Relaxed structures: KCoO2

In KCoO2, every Co atom was replaced by Mn or Ni. Each began in the structure of KCoO2, and the atoms and the lattice relaxed within its symmetry.

KMnO2 (I-4), held on the lattice of KCoO2, spin-polarized, relaxed in PBE (VASP):
{"group": "I-4", "cell": {"a": 5.761, "c": 7.294}, "sites": [["K", "2a", 0, 0, 0], ["K", "2d", 0, 0.5, 0.75], ["Mn", "2b", 0, 0, 0.5], ["Mn", "2c", 0, 0.5, 0.25], ["O", "8g", 0.133, 0.7502, 0.3748]]}
